Hf3VO8 (C222)

This crystal was built from Ti3VO8 (C222; itself made from TiO2 by substitution) by replacing Ti by Hf.

Method
Structure relaxed by PBEsol in the program VASP. Relaxed separately: the machine-learned potential PET-OMat-S.

Computing times, on virtual CPUs of a shared server
Method | k-points | One run
PBEsol (VASP) | 7×7×6 | 3.3 min on 6 CPUs
r2SCAN (VASP) | 7×7×6 | 5.2 min on 12 CPUs
PET-OMat-S | n/a | under 1 s on 1 CPU
One run is the wall time to compute the 12-atom cell from scratch, at fixed geometry with those k-points, plus any analysis of its bands, orbitals and charges, which differs between methods.

PBEsol often misses the gap of magnetic compounds like this one. The spins were started parallel, and another order may lie lower. The k-mesh alone can make changes of about 3% in the density of states, so its trend here is hardly resolved.

Structure
{"space_group": "C222 (No. 21)", "abc_angstrom": [5.527, 10.181, 5.535], "angles": [90, 90, 90], "sites": [["O", "4h", 0, 0.3052, 0.5], ["O", "8l", 0.2573, 0.0401, 0.7399], ["O", "4g", 0, 0.2028, 0], ["Hf", "4k", 0.25, 0.25, 0.7446], ["Hf", "2a", 0, 0, 0], ["V", "2c", 0, 0.5, 0.5]]}

Properties
Property | Method and value
Formation energy (eV/atom) | PBEsol gives −3.283
Spin moment per atom (μB) | PBEsol gives 0.08
Volume per atom (Å³) | PBEsol gives 12.98, PET-OMat-S gives 13.50

It has no band gap in PBEsol, and the states at the Fermi level are mainly V d.

Stability
At 0 K, PET-OMat-S finds it unstable, with imaginary vibration at the zone centre (down to 253i cm⁻¹).